Relaxed structures: Au3Bi

Films of Au3Bi with (100) faces were cut to different thicknesses. Each has the bulk's composition, and bare surfaces. The in-plane lattice was held at the bulk's, and all atoms relaxed.

Au3Bi (Pmmn), relaxed in PBEsol (VASP):
{"group": "Pmmn", "origin": 2, "cell": {"a": 4.574, "b": 5.845, "c": 6.069}, "sites": [["Au", "2b", 0.25, 0.75, 0.2655], ["Au", "4e", 0.25, 0.5022, 0.8575], ["Bi", "2a", 0.25, 0.25, 0.3927]]}

The (100) surface of Au3Bi (Pmmn), 4.6 Å film, relaxed in PBEsol (VASP):
8
Lattice="5.8457 0 0 0 6.0696 0 0 0 15.2829" pbc="T T F"
Au 1.429 0.908 6.375
Au 4.417 0.908 6.375
Au 0 4.636 6.567
Bi 2.923 3.539 6.741
Bi 0 2.531 8.542
Au 2.923 1.433 8.716
Au 1.494 5.162 8.908
Au 4.352 5.162 8.908

The (100) surface of Au3Bi (Pmmn), 6.8 Å film, relaxed in PBEsol (VASP):
12
Lattice="5.8457 0 0 0 6.0696 0 0 0 17.5658" pbc="T T F"
Bi 2.923 3.587 6.203
Au 0 4.618 6.524
Au 1.532 0.829 6.788
Au 4.314 0.829 6.788
Bi 0 2.306 8.783
Au 2.923 2.31 8.783
Au 1.572 4.898 8.783
Au 4.273 4.898 8.783
Au 1.532 0.829 10.778
Au 4.314 0.829 10.778
Au 0 4.618 11.042
Bi 2.923 3.587 11.362

The (100) surface of Au3Bi (Pmmn), 9.1 Å film, relaxed in PBEsol (VASP):
16
Lattice="5.8457 0 0 0 6.0696 0 0 0 19.8487" pbc="T T F"
Au 1.501 0.831 6.544
Au 4.344 0.831 6.544
Au 0 4.606 6.534
Bi 2.923 3.717 6.6
Bi 0 2.432 8.551
Au 2.923 1.732 8.796
Au 1.534 5.129 8.887
Au 4.312 5.129 8.887
Au 1.389 0.94 10.962
Au 4.457 0.94 10.962
Au 0 4.338 11.053
Bi 2.923 3.638 11.298
Bi 0 2.353 13.249
Au 2.923 1.464 13.315
Au 1.422 5.239 13.304
Au 4.424 5.239 13.304
